Relaxed structures: PbF2

Biaxial strain was applied to PbF2 in the (001) plane. Positive strain is tensile. The atoms and the rest of the lattice relaxed, so that the only stress is the imposed one.

PbF2 (Fm-3m), -2.4% biaxial strain in the (001) plane, relaxed in PBE (GPAW):
{"group": "I4/mmm", "cell": {"a": 4.136, "c": 6.134}, "sites": [["F", "4d", 0, 0.5, 0.25], ["Pb", "2a", 0, 0, 0]]}

PbF2 (Fm-3m), -1.2% biaxial strain in the (001) plane, relaxed in PBE (GPAW):
{"group": "I4/mmm", "cell": {"a": 4.187, "c": 6.062}, "sites": [["F", "4d", 0, 0.5, 0.25], ["Pb", "2a", 0, 0, 0]]}

PbF2 (Fm-3m), +1.2% biaxial strain in the (001) plane, relaxed in PBE (GPAW):
{"group": "I4/mmm", "cell": {"a": 4.288, "c": 5.925}, "sites": [["F", "4d", 0, 0.5, 0.25], ["Pb", "2a", 0, 0, 0]]}

PbF2 (Fm-3m), +2.4% biaxial strain in the (001) plane, relaxed in PBE (GPAW):
{"group": "I4/mmm", "cell": {"a": 4.339, "c": 5.862}, "sites": [["F", "4d", 0, 0.5, 0.25], ["Pb", "2a", 0, 0, 0]]}

PbF2 (Fm-3m), +2.4% biaxial strain in the (001) plane, other dimensions held, relaxed in PBE (GPAW):
{"group": "I4/mmm", "cell": {"a": 4.339, "c": 5.993}, "sites": [["F", "4d", 0, 0.5, 0.25], ["Pb", "2a", 0, 0, 0]]}
